Ca4CdHg3Ge4 (I-42m)

Ca4CdHg3Ge4 was derived from CaZnGe (P63mc) by replacing Zn by Hg, then relaxing it anew from a structure of space group P4/nmm, then replacing 25% of the Hg by Cd in an ordered pattern.

Structure relaxed by r2SCAN in the program VASP. Also run on that structure: LDA (GPAW). Relaxed separately: PBEsol (Quantum ESPRESSO) and the machine-learned potential PET-OMat-S.

Computing times, on virtual CPUs of a shared Intel Xeon server
Method | k-points | One run
r2SCAN (VASP) | 6×6×6 | not given
PBEsol (Quantum ESPRESSO) | 6×6×6 | 3.6 min on 8 CPUs
LDA (GPAW) | 6×6×6 | not given
LAK (VASP) | 6×6×6 | not given
PET-OMat-S | n/a | under 1 s on 1 CPU
One run is the wall time to compute the 12-atom cell from scratch, at fixed geometry with those k-points, plus any analysis of its bands, orbitals and charges, which differs between methods.

The density of states is a broadened average over interpolated bands, and can be 20% or more from the value at the Fermi level itself.

The crystal is tetragonal (I-42m). Its primitive cell in extended XYZ format, in Å:
12
Lattice="-4.4465 4.4465 0 -4.4465 -4.4465 0 4.4465 0 7.2784" pbc="T T T"
Ca -6.626 0 2.376
Ca -2.267 0 2.376
Ca 0 2.179 4.903
Ca 0 -2.179 4.903
Cd 0 0 0
Hg -4.447 0 0
Hg -2.223 -2.223 0
Hg -2.223 2.223 0
Ge 2.256 0 5.443
Ge -2.256 0 5.443
Ge -4.447 -2.256 1.836
Ge -4.447 2.256 1.836

At 0 K, PET-OMat-S finds no imaginary vibration in a supercell of 48 atoms.

Property | r2SCAN | PBEsol | PET-OMat-S | LDA
Formation energy (eV/atom) | −0.444 | −0.462 | −0.391 | n/a
Volume per atom (Å³) | 23.98 | 23.19 | 24.58 | n/a
Bulk modulus (GPa) | n/a | n/a | 47 | n/a
Density of states within 0.4 eV of E_F (states/eV per atom) | 0.26 | 0.30 | n/a | 0.32

It has no band gap in r2SCAN.